Relaxed structures: Mg5Rh6Cu

In Mg5Rh6Cu, one Rh atom in 12 (next to 2 Cu, 6 Mg and 6 Rh) was replaced by Fe, Pd or Au. All runs used one cell of 24 atoms, in which the atoms and the lattice relaxed.

Mg5Rh6Cu (C2/m), relaxed in r2SCAN:
{"group": "C2/m", "cell": {"a": 7.507, "b": 12.986, "c": 4.328, "beta": 125.2}, "sites": [["Cu", "2d", 0, 0.5, 0.5], ["Mg", "2a", 0, 0, 0], ["Mg", "4g", 0, 0.3306, 0], ["Mg", "4h", 0, 0.1652, 0.5], ["Rh", "4i", 0.2367, 0.5, 0.237], ["Rh", "8j", 0.2442, 0.337, 0.7442]]}

Mg5Rh6Cu (C2/m), relaxed in PBEsol:
{"group": "C2/m", "cell": {"a": 7.486, "b": 12.949, "c": 4.316, "beta": 125.2}, "sites": [["Cu", "2d", 0, 0.5, 0.5], ["Mg", "2a", 0, 0, 0], ["Mg", "4g", 0, 0.33, 0], ["Mg", "4h", 0, 0.165, 0.5], ["Rh", "4i", 0.235, 0.5, 0.2353], ["Rh", "8j", 0.2435, 0.3374, 0.7434]]}

Mg5Rh6Cu (C2/m), relaxed in r2SCAN+rVV10:
{"group": "C2/m", "cell": {"a": 7.481, "b": 12.941, "c": 4.313, "beta": 125.2}, "sites": [["Cu", "2d", 0, 0.5, 0.5], ["Mg", "2a", 0, 0, 0], ["Mg", "4g", 0, 0.3306, 0], ["Mg", "4h", 0, 0.1652, 0.5], ["Rh", "4i", 0.2369, 0.5, 0.2372], ["Rh", "8j", 0.2443, 0.337, 0.7442]]}

Fe substituting for Rh (next to 2 Cu, 6 Mg and 6 Rh) in Mg5Rh6Cu (C2/m), 1 in 12, spin-polarized, relaxed in r2SCAN:
24
Lattice="4.325 6.1538 0 4.3233 -6.1527 0 -2.1625 -3.0769 -6.5217" pbc="T T T"
Rh 2.079 -4.68 -4.501
Rh 2.232 1.503 -4.466
Mg 4.325 -3.077 -4.369
Rh 2.154 -1.488 -4.394
Rh 6.487 -1.501 -4.377
Mg 4.319 -6.143 -4.322
Mg -0.007 -3.031 -4.318
Mg 4.32 -0.067 -4.188
Mg 2.157 -3.144 -2.334
Mg 6.482 -3.067 -2.2
Mg 2.155 0.046 -2.203
Mg 6.488 0 -2.153
Rh 4.325 -4.577 -2.145
Rh 0.069 -1.574 -2.056
Rh 4.317 1.589 -2.127
Rh 4.241 -1.603 -2.021
Cu 4.379 -3.124 0
Fe 2.185 -1.732 0
Rh 6.486 -1.608 0
Mg 4.386 0.075 0
Mg 8.598 0.066 0
Rh 2.171 1.548 0
Rh 6.489 1.766 0
Cu 4.288 3.07 0

Fe substituting for Rh (next to 2 Cu, 6 Mg and 6 Rh) in Mg5Rh6Cu (C2/m), 1 in 12, spin-polarized, relaxed in PBEsol:
24
Lattice="4.3103 6.1318 0 4.3133 -6.1338 0 -2.1552 -3.0659 -6.4991" pbc="T T T"
Rh 2.058 -4.671 -4.498
Mg 4.299 -3.064 -4.354
Rh 2.13 -1.471 -4.388
Rh 6.456 -1.493 -4.377
Rh 2.189 1.492 -4.419
Mg 4.291 -6.117 -4.294
Mg -0.023 -3.036 -4.337
Mg 4.282 -0.061 -4.165
Mg 2.127 -3.127 -2.334
Mg 6.446 -3.051 -2.205
Mg 2.132 0.029 -2.163
Rh 4.301 -4.559 -2.122
Rh 0.033 -1.574 -2.08
Mg 6.454 0.001 -2.145
Rh 4.285 1.595 -2.111
Rh 4.213 -1.605 -2.001
Mg 4.313 -6.107 0
Cu 4.401 -3.121 0
Fe 2.279 -1.794 0
Rh 6.484 -1.609 0
Mg 4.383 0.077 0
Rh 2.2 1.588 0
Rh 6.5 1.763 0
Cu 4.324 3.095 0

Fe substituting for Rh (next to 2 Cu, 6 Mg and 6 Rh) in Mg5Rh6Cu (C2/m), 1 in 12, spin-polarized, relaxed in r2SCAN+rVV10:
24
Lattice="4.3105 6.1312 0 4.3089 -6.1301 0 -2.1553 -3.0656 -6.4991" pbc="T T T"
Rh 2.075 -4.661 -4.481
Mg 4.311 -3.066 -4.354
Rh 2.148 -1.483 -4.379
Rh 6.466 -1.495 -4.362
Rh 2.223 1.498 -4.449
Mg 4.305 -6.121 -4.307
Mg -0.006 -3.021 -4.304
Mg 4.306 -0.064 -4.178
Mg 2.151 -3.13 -2.322
Mg 6.461 -3.056 -2.192
Mg 2.149 0.044 -2.195
Rh 4.31 -4.561 -2.138
Rh 0.068 -1.568 -2.05
Mg 6.466 0 -2.145
Rh 4.303 1.582 -2.12
Rh 4.231 -1.596 -2.018
Cu 4.361 -3.11 0
Fe 2.174 -1.72 0
Rh 6.464 -1.603 0
Mg 4.37 0.072 0
Mg 8.57 0.064 0
Rh 2.163 1.542 0
Rh 6.467 1.754 0
Cu 4.274 3.059 0

Pd substituting for Rh (next to 2 Cu, 6 Mg and 6 Rh) in Mg5Rh6Cu (C2/m), 1 in 12, relaxed in r2SCAN:
24
Lattice="4.3359 6.1372 0 4.3357 -6.137 0 -2.168 -3.0686 -6.5015" pbc="T T T"
Rh 2.168 -4.643 -4.382
Mg 4.335 -3.071 -4.353
Rh 2.17 -1.5 -4.379
Rh 6.502 -1.499 -4.377
Rh 2.168 1.496 -4.389
Mg 0.001 -3.054 -4.333
Mg 0 -0.003 -4.298
Mg 4.336 -0.007 -4.297
Mg 2.168 -3.076 -2.204
Mg 2.169 0.014 -2.169
Mg 2.168 3.065 -2.203
Rh 4.335 -4.567 -2.125
Rh 0 -1.573 -2.112
Rh 4.336 -1.575 -2.119
Mg 6.503 -0.002 -2.149
Rh 4.338 1.568 -2.123
Cu 4.34 -3.078 0
Pd 2.167 -1.584 0
Rh 6.505 -1.618 0
Mg 4.347 0.007 0
Mg 8.66 0.014 0
Rh 2.165 1.618 0
Rh 6.504 1.602 0
Cu 4.331 3.055 0

Pd substituting for Rh (next to 2 Cu, 6 Mg and 6 Rh) in Mg5Rh6Cu (C2/m), 1 in 12, relaxed in PBEsol:
24
Lattice="4.3236 6.119 0 4.3235 -6.119 0 -2.1618 -3.0595 -6.4819" pbc="T T T"
Rh 2.164 -4.633 -4.372
Rh 2.165 -1.491 -4.371
Rh 6.483 -1.49 -4.37
Rh 2.16 1.487 -4.38
Mg 4.323 -3.062 -4.342
Mg 0.001 -3.047 -4.323
Mg 0 -0.004 -4.278
Mg 4.324 -0.004 -4.281
Mg 2.162 -3.064 -2.201
Mg 2.163 0.013 -2.158
Mg 2.162 3.055 -2.204
Rh 4.321 -4.549 -2.112
Rh -0.002 -1.572 -2.102
Rh 4.326 -1.574 -2.11
Mg 6.485 -0.003 -2.14
Rh 4.326 1.568 -2.111
Cu 4.328 -3.067 0
Pd 2.161 -1.586 0
Rh 6.487 -1.624 0
Mg 4.332 0.005 0
Mg 8.638 0.011 0
Rh 2.159 1.621 0
Rh 6.486 1.607 0
Cu 4.318 3.047 0

Pd substituting for Rh (next to 2 Cu, 6 Mg and 6 Rh) in Mg5Rh6Cu (C2/m), 1 in 12, relaxed in r2SCAN+rVV10:
24
Lattice="4.3205 6.1158 0 4.3203 -6.1156 0 -2.1603 -3.0579 -6.4785" pbc="T T T"
Rh 2.16 -4.626 -4.367
Rh 2.162 -1.495 -4.363
Rh 6.479 -1.494 -4.361
Rh 2.16 1.491 -4.374
Mg 4.32 -3.06 -4.337
Mg 0.001 -3.044 -4.318
Mg 0 -0.004 -4.283
Mg 4.321 -0.007 -4.283
Mg 2.16 -3.065 -2.196
Mg 2.161 0.014 -2.161
Mg 2.16 3.054 -2.195
Rh 4.319 -4.552 -2.117
Rh 0 -1.567 -2.105
Rh 4.321 -1.569 -2.112
Mg 6.48 -0.002 -2.142
Rh 4.322 1.562 -2.115
Cu 4.324 -3.067 0
Pd 2.16 -1.578 0
Rh 6.482 -1.611 0
Mg 4.331 0.007 0
Mg 8.63 0.013 0
Rh 2.158 1.611 0
Rh 6.481 1.597 0
Cu 4.316 3.045 0

Au substituting for Rh (next to 2 Cu, 6 Mg and 6 Rh) in Mg5Rh6Cu (C2/m), 1 in 12, relaxed in r2SCAN:
24
Lattice="4.3441 6.1433 0 4.344 -6.1433 0 -2.172 -3.0716 -6.5257" pbc="T T T"
Rh 2.164 -4.656 -4.417
Mg 4.344 -3.073 -4.37
Rh 2.171 -1.501 -4.395
Rh 6.518 -1.502 -4.376
Rh 2.18 1.501 -4.418
Mg 0 -3.04 -4.321
Mg 0 -0.003 -4.319
Mg 4.345 -0.032 -4.273
Mg 2.173 -3.103 -2.253
Mg 2.172 0.032 -2.205
Mg 6.516 -0.001 -2.156
Mg 2.172 3.069 -2.207
Rh 4.346 -4.574 -2.15
Rh 0.008 -1.57 -2.108
Rh 4.336 -1.585 -2.109
Rh 4.343 1.571 -2.131
Cu 4.368 -3.106 0
Au 2.172 -1.588 0
Rh 6.518 -1.619 0
Mg 4.383 0.031 0
Mg 8.649 0.046 0
Rh 2.171 1.607 0
Rh 6.515 1.62 0
Cu 4.319 3.047 0

Au substituting for Rh (next to 2 Cu, 6 Mg and 6 Rh) in Mg5Rh6Cu (C2/m), 1 in 12, relaxed in PBEsol:
24
Lattice="4.3313 6.1265 0 4.3313 -6.1264 0 -2.1656 -3.0632 -6.5049" pbc="T T T"
Rh 2.159 -4.648 -4.408
Mg 4.331 -3.065 -4.358
Rh 2.165 -1.492 -4.387
Rh 6.497 -1.494 -4.369
Rh 2.173 1.494 -4.41
Mg 0.001 -3.032 -4.31
Mg 0 -0.004 -4.298
Mg 4.332 -0.029 -4.256
Mg 2.166 -3.092 -2.249
Mg 2.166 0.031 -2.195
Mg 2.166 3.059 -2.207
Rh 4.332 -4.557 -2.136
Rh 0.007 -1.569 -2.095
Rh 4.324 -1.585 -2.097
Mg 6.497 -0.001 -2.147
Rh 4.331 1.571 -2.118
Cu 4.355 -3.096 0
Au 2.165 -1.589 0
Rh 6.498 -1.626 0
Mg 4.369 0.028 0
Mg 8.625 0.043 0
Rh 2.165 1.609 0
Rh 6.495 1.626 0
Cu 4.307 3.039 0

Au substituting for Rh (next to 2 Cu, 6 Mg and 6 Rh) in Mg5Rh6Cu (C2/m), 1 in 12, relaxed in r2SCAN+rVV10:
24
Lattice="4.3286 6.1211 0 4.3286 -6.121 0 -2.1643 -3.0605 -6.5025" pbc="T T T"
Rh 2.156 -4.639 -4.401
Mg 4.328 -3.062 -4.354
Rh 2.163 -1.496 -4.379
Rh 6.494 -1.497 -4.36
Rh 2.173 1.496 -4.402
Mg 0 -3.029 -4.306
Mg 0 -0.003 -4.303
Mg 4.329 -0.031 -4.258
Mg 2.165 -3.091 -2.244
Mg 2.164 0.031 -2.197
Mg 2.164 3.057 -2.199
Rh 4.33 -4.557 -2.142
Rh 0.008 -1.564 -2.1
Rh 4.321 -1.579 -2.101
Mg 6.493 -0.001 -2.148
Rh 4.327 1.565 -2.123
Cu 4.352 -3.094 0
Au 2.164 -1.581 0
Rh 6.494 -1.613 0
Mg 4.367 0.03 0
Mg 8.619 0.045 0
Rh 2.163 1.6 0
Rh 6.491 1.615 0
Cu 4.305 3.036 0
